Relaxed structures: LiBaOH

In LiBaOH, every O atom was replaced by S or Se. Each began in the structure of LiBaOH, and the atoms and the lattice relaxed within its symmetry.

LiBaOH (P4/nmm), relaxed in LDA (our DFT code):
{"group": "P4/nmm", "origin": 2, "cell": {"a": 3.816, "c": 7.481}, "sites": [["Ba", "2c", 0.25, 0.25, 0.3175], ["H", "2a", 0.25, 0.75, 0], ["Li", "2c", 0.25, 0.25, 0.9051], ["O", "2c", 0.25, 0.25, 0.6584]]}

LiBaOH (P4/nmm), relaxed in r2SCAN+D4 (our DFT code):
{"group": "P4/nmm", "origin": 2, "cell": {"a": 3.89, "c": 7.647}, "sites": [["Ba", "2c", 0.25, 0.25, 0.3189], ["H", "2a", 0.25, 0.75, 0], ["Li", "2c", 0.25, 0.25, 0.9038], ["O", "2c", 0.25, 0.25, 0.659]]}

LiBaOH (P4/nmm), relaxed in mBEEF (VASP):
{"group": "P4/nmm", "origin": 2, "cell": {"a": 3.918, "c": 7.672}, "sites": [["Ba", "2c", 0.25, 0.25, 0.3212], ["H", "2a", 0.25, 0.75, 0], ["Li", "2c", 0.25, 0.25, 0.9046], ["O", "2c", 0.25, 0.25, 0.6604]]}

LiBaSH (P4/nmm), unstable to distortion according to a learned potential, relaxed in PBEsol (VASP):
{"group": "P4/nmm", "origin": 2, "cell": {"a": 4.317, "c": 8.712}, "sites": [["Ba", "2c", 0.25, 0.25, 0.3077], ["H", "2a", 0.25, 0.75, 0], ["Li", "2c", 0.25, 0.25, 0.9283], ["S", "2c", 0.25, 0.25, 0.6587]]}

LiBaSH (P4/nmm), unstable to distortion according to a learned potential, relaxed in LDA (our DFT code):
{"group": "P4/nmm", "origin": 2, "cell": {"a": 4.275, "c": 8.559}, "sites": [["Ba", "2c", 0.25, 0.25, 0.305], ["H", "2a", 0.25, 0.75, 0], ["Li", "2c", 0.25, 0.25, 0.9281], ["S", "2c", 0.25, 0.25, 0.6583]]}

LiBaSeH (P4/nmm), unstable to distortion according to a learned potential, relaxed in PBEsol (VASP):
{"group": "P4/nmm", "origin": 2, "cell": {"a": 4.443, "c": 9.016}, "sites": [["Ba", "2c", 0.25, 0.25, 0.305], ["H", "2a", 0.25, 0.75, 0], ["Li", "2c", 0.25, 0.25, 0.9322], ["Se", "2c", 0.25, 0.25, 0.6576]]}

LiBaSeH (P4/nmm), unstable to distortion according to a learned potential, relaxed in LDA (our DFT code):
{"group": "P4/nmm", "origin": 2, "cell": {"a": 4.395, "c": 8.843}, "sites": [["Ba", "2c", 0.25, 0.25, 0.302], ["H", "2a", 0.25, 0.75, 0], ["Li", "2c", 0.25, 0.25, 0.9317], ["Se", "2c", 0.25, 0.25, 0.657]]}

LiBaSeH (P4/nmm), unstable to distortion according to a learned potential, relaxed in r2SCAN+D4 (our DFT code):
{"group": "P4/nmm", "origin": 2, "cell": {"a": 4.5, "c": 9.139}, "sites": [["Ba", "2c", 0.25, 0.25, 0.3051], ["H", "2a", 0.25, 0.75, 0], ["Li", "2c", 0.25, 0.25, 0.9299], ["Se", "2c", 0.25, 0.25, 0.6589]]}

LiBaSeH (P4/nmm), unstable to distortion according to a learned potential, relaxed in mBEEF (VASP):
{"group": "P4/nmm", "origin": 2, "cell": {"a": 4.522, "c": 9.28}, "sites": [["Ba", "2c", 0.25, 0.25, 0.3096], ["H", "2a", 0.25, 0.75, 0], ["Li", "2c", 0.25, 0.25, 0.9308], ["Se", "2c", 0.25, 0.25, 0.6635]]}
